Li5Ti2Ni5O12 (C2)

The starting structure is Materials Project mp-770539.

Method
VASP relaxed the atoms and the lattice in PBE+U, with PBE PAW potentials (Li_sv, O, Ti_pv, Ni_pv), a 520 eV cutoff, Gaussian smearing of 0.05 eV, U = 6.2 eV on Ni d and 5×5×3 k-points along the computed cell's own vectors. r2SCAN was run once at that geometry, with no U, from the same starting spins. The spins are collinear and spin–orbit coupling is left out, so no moment has an orbital part. An atom's moment is the part within a sphere round it, so the atoms' moments needn't add up to the cell's. In a test, such moments on V to Ni lay typically 0.2 to 0.4 μB from measured ordered moments. In a test, a search of spin orders like the one below ended with antiparallel spins for three in four known antiferromagnets, and with parallel ones for seven in eight ferromagnets.

Computing times, on virtual CPUs of a shared Intel Xeon server
Method | k-points | Work | Runs | Total CPU time
PBE+U (VASP) | 5×5×3 | 1 cell of 24 atoms, relaxed | 18 | 9.7 h
r2SCAN (VASP) | 5×5×3 | 1 cell of 24 atoms, fixed geometry | 1 | 1.8 h
A total includes any relaxation, mostly from another method's geometry, and further runs for band edges, spin states, other properties or references, whose cells and meshes can differ.

The PBE+U formation energy is against the pure elements, each relaxed by the same method but with no U on Ni. It includes the fitted corrections of Wang et al. (2021) that the Materials Project uses: −0.687 eV for each O and −2.541 eV for each Ni. In a test on known compounds, such values lay typically 0.05 eV per atom from measured enthalpies, and over 0.18 in one case of ten. It doesn't show whether the crystal is stable against other compounds.

Structure
The crystal is monoclinic, C2 (No. 5), with a = 5.026 Å, b = 8.948 Å, c = 9.831 Å, β = 101.2°. These and the sites are of the conventional cell, and the computed one has 24 atoms.

Element | Site | Position | Spin moment in PBE+U (μB) | Spin moment in r2SCAN (μB)
Li | 4c | 0.2475, 0.5779, 0.2493 | 0.00 | 0.00
Li | 4c | 0.2502, 0.9226, 0.2474 | 0.00 | 0.00
Li | 2a | 0, 0.0804, 0 | 0.00 | 0.00
O | 4c | 0.3533, 0.4069, 0.1142 | −0.14 | −0.10
O | 4c | 0.3680, 0.2494, 0.6189 | 0.04 | 0.08
O | 4c | 0.3850, 0.0915, 0.1176 | −0.01 | 0.01
O | 4c | 0.1166, 0.4067, 0.3811 | 0.03 | 0.05
O | 4c | 0.3605, 0.7607, 0.1178 | −0.04 | 0.00
O | 4c | 0.1161, 0.0918, 0.3791 | 0.03 | 0.05
Ti | 2a | 0, 0.7416, 0 | −0.01 | −0.02
Ti | 2b | 0, 0.2504, 1/2 | −0.01 | −0.03
Ni | 2b | 0, 0.9177, 1/2 | 1.75 | 1.61
Ni | 4c | 0.2436, 0.2484, 0.2472 | −1.76 | −1.62
Ni | 2b | 0, 0.5814, 1/2 | 1.74 | 1.61
Ni | 2a | 0, 0.4165, 0 | 1.25 | 0.87

Results
Property | Method and value
Net spin moment of the 24-atom cell | PBE+U gives 1.00 μB, r2SCAN gives 1.00 μB
Formation energy | PBE+U gives −2.141 eV/atom
Volume | PBE+U gives 9.04 Å³ per atom

In PBE+U the state given has antiparallel spins that don't cancel, and a gap at the computed k-points. Its spins started with sizes of 1 μB on Ni. The crystal was first relaxed from a start with parallel spins, and two other patterns of signs were then tried at that geometry. The lower lay 21 meV per atom of Ni below the first state, so it was relaxed in its turn and is the one given. The first had parallel spins, with a net moment of 9.00 μB for this cell. An order that wasn't tried may lie lower. The relaxation kept the symmetry of the atoms and their starting spins. Any distortions of under 0.02 Å were then averaged out.